Relaxed structures: BiSbSeTe2

In BiSbSeTe2, one Se atom in 7 was replaced by P, S or As. All runs used one cell of 35 atoms, in which the atoms and the lattice relaxed.

BiSbSeTe2 (R3m), relaxed in PBE+D3(BJ) (VASP):
{"group": "R3m", "cell": {"a": 4.246, "c": 29.653}, "sites": [["Bi", "3a", 0, 0, 0.6061], ["Sb", "3a", 0, 0, 0.3942], ["Se", "3a", 0, 0, 0.0021], ["Te", "3a", 0, 0, 0.2121], ["Te", "3a", 0, 0, 0.7855]]}

BiSbSeTe2 (R3m), relaxed in PBE+D3 (CP2K):
{"group": "R3m", "cell": {"a": 4.306, "c": 30.338}, "sites": [["Bi", "3a", 0, 0, 0.6069], ["Sb", "3a", 0, 0, 0.3932], ["Se", "3a", 0, 0, 0.0019], ["Te", "3a", 0, 0, 0.2148], ["Te", "3a", 0, 0, 0.7832]]}

P substituting for Se in BiSbSeTe2 (R3m), 1 in 7, relaxed in PBE+D3(BJ) (VASP):
{"group": "R3", "cell": {"a": 11.174, "c": 29.612}, "sites": [["Bi", "3a", 0, 0, 0.6043], ["Bi", "9b", 0.049, 0.2387, 0.2726], ["Bi", "9b", 0.148, 0.7126, 0.6084], ["P", "3a", 0, 0, 0.0041], ["Sb", "3a", 0, 0, 0.3975], ["Sb", "9b", 0.0458, 0.2273, 0.0579], ["Sb", "9b", 0.1439, 0.7168, 0.3948], ["Se", "9b", 0.0477, 0.2376, 0.6683], ["Se", "9b", 0.1435, 0.7141, 0.0021], ["Te", "3a", 0, 0, 0.2114], ["Te", "3a", 0, 0, 0.7861], ["Te", "9b", 0.0462, 0.2407, 0.4526], ["Te", "9b", 0.0471, 0.2373, 0.8787], ["Te", "9b", 0.1377, 0.7119, 0.2118], ["Te", "9b", 0.1444, 0.7146, 0.785]]}

P substituting for Se in BiSbSeTe2 (R3m), 1 in 7, relaxed in PBE+D3 (CP2K):
{"group": "R3", "cell": {"a": 11.336, "c": 30.188}, "sites": [["Bi", "3a", 0, 0, 0.6056], ["Bi", "9b", 0.0491, 0.2387, 0.2731], ["Bi", "9b", 0.1473, 0.7129, 0.6086], ["P", "3a", 0, 0, 0.0042], ["Sb", "3a", 0, 0, 0.3967], ["Sb", "9b", 0.046, 0.2271, 0.0571], ["Sb", "9b", 0.1438, 0.717, 0.3943], ["Se", "9b", 0.0479, 0.2383, 0.6681], ["Se", "9b", 0.1426, 0.7144, 0.0017], ["Te", "3a", 0, 0, 0.2135], ["Te", "3a", 0, 0, 0.7843], ["Te", "9b", 0.0468, 0.2396, 0.4508], ["Te", "9b", 0.0473, 0.2377, 0.8808], ["Te", "9b", 0.1392, 0.712, 0.2141], ["Te", "9b", 0.1442, 0.7145, 0.7832]]}

S substituting for Se in BiSbSeTe2 (R3m), 1 in 7, relaxed in PBE+D3(BJ) (VASP):
{"group": "R3", "cell": {"a": 11.221, "c": 29.603}, "sites": [["Bi", "3a", 0, 0, 0.3938], ["Bi", "9b", 0.0467, 0.8125, 0.059], ["Bi", "9b", 0.1434, 0.4282, 0.3941], ["S", "3a", 0, 0, 0.9978], ["Sb", "3a", 0, 0, 0.6059], ["Sb", "9b", 0.0486, 0.8102, 0.2724], ["Sb", "9b", 0.1459, 0.4324, 0.6072], ["Se", "9b", 0.0475, 0.8097, 0.6646], ["Se", "9b", 0.143, 0.4287, 0.9979], ["Te", "3a", 0, 0, 0.2143], ["Te", "3a", 0, 0, 0.7882], ["Te", "9b", 0.0433, 0.8051, 0.4538], ["Te", "9b", 0.0475, 0.8099, 0.8815], ["Te", "9b", 0.1386, 0.4285, 0.2153], ["Te", "9b", 0.1432, 0.4292, 0.7876]]}

S substituting for Se in BiSbSeTe2 (R3m), 1 in 7, relaxed in PBE+D3 (CP2K):
{"group": "R3", "cell": {"a": 11.375, "c": 30.273}, "sites": [["Bi", "3a", 0, 0, 0.6069], ["Bi", "9b", 0.0486, 0.2384, 0.2733], ["Bi", "9b", 0.1454, 0.7135, 0.6081], ["S", "3a", 0, 0, 0.0019], ["Sb", "3a", 0, 0, 0.3933], ["Sb", "9b", 0.047, 0.2348, 0.0589], ["Sb", "9b", 0.1436, 0.7152, 0.3934], ["Se", "9b", 0.0475, 0.2378, 0.6685], ["Se", "9b", 0.143, 0.7142, 0.0018], ["Te", "3a", 0, 0, 0.2142], ["Te", "3a", 0, 0, 0.7836], ["Te", "9b", 0.0441, 0.2382, 0.4494], ["Te", "9b", 0.0474, 0.2376, 0.8816], ["Te", "9b", 0.139, 0.7106, 0.2152], ["Te", "9b", 0.1432, 0.7141, 0.783]]}

As substituting for Se in BiSbSeTe2 (R3m), 1 in 7, relaxed in PBE+D3(BJ) (VASP):
{"group": "R3", "cell": {"a": 11.191, "c": 29.647}, "sites": [["As", "3a", 0, 0, 0.0033], ["Bi", "3a", 0, 0, 0.6044], ["Bi", "9b", 0.0481, 0.2383, 0.2728], ["Bi", "9b", 0.1461, 0.7136, 0.6072], ["Sb", "3a", 0, 0, 0.397], ["Sb", "9b", 0.0469, 0.2319, 0.0594], ["Sb", "9b", 0.1434, 0.7155, 0.3945], ["Se", "9b", 0.0474, 0.2375, 0.6683], ["Se", "9b", 0.1435, 0.714, 0.0022], ["Te", "3a", 0, 0, 0.2117], ["Te", "3a", 0, 0, 0.7858], ["Te", "9b", 0.0474, 0.2379, 0.8785], ["Te", "9b", 0.0497, 0.2407, 0.453], ["Te", "9b", 0.1413, 0.7154, 0.2113], ["Te", "9b", 0.1439, 0.7147, 0.7853]]}

As substituting for Se in BiSbSeTe2 (R3m), 1 in 7, relaxed in PBE+D3 (CP2K):
{"group": "R3", "cell": {"a": 11.361, "c": 30.142}, "sites": [["As", "3a", 0, 0, 0.9969], ["Bi", "3a", 0, 0, 0.3946], ["Bi", "9b", 0.047, 0.8127, 0.0592], ["Bi", "9b", 0.1433, 0.4283, 0.3934], ["Sb", "3a", 0, 0, 0.6038], ["Sb", "9b", 0.0492, 0.8101, 0.2727], ["Sb", "9b", 0.1489, 0.4354, 0.608], ["Se", "9b", 0.0476, 0.8095, 0.6648], ["Se", "9b", 0.1427, 0.4286, 0.9985], ["Te", "3a", 0, 0, 0.2158], ["Te", "3a", 0, 0, 0.7863], ["Te", "9b", 0.048, 0.8104, 0.883], ["Te", "9b", 0.0484, 0.8085, 0.4532], ["Te", "9b", 0.1427, 0.4285, 0.7862], ["Te", "9b", 0.1431, 0.4269, 0.2154]]}
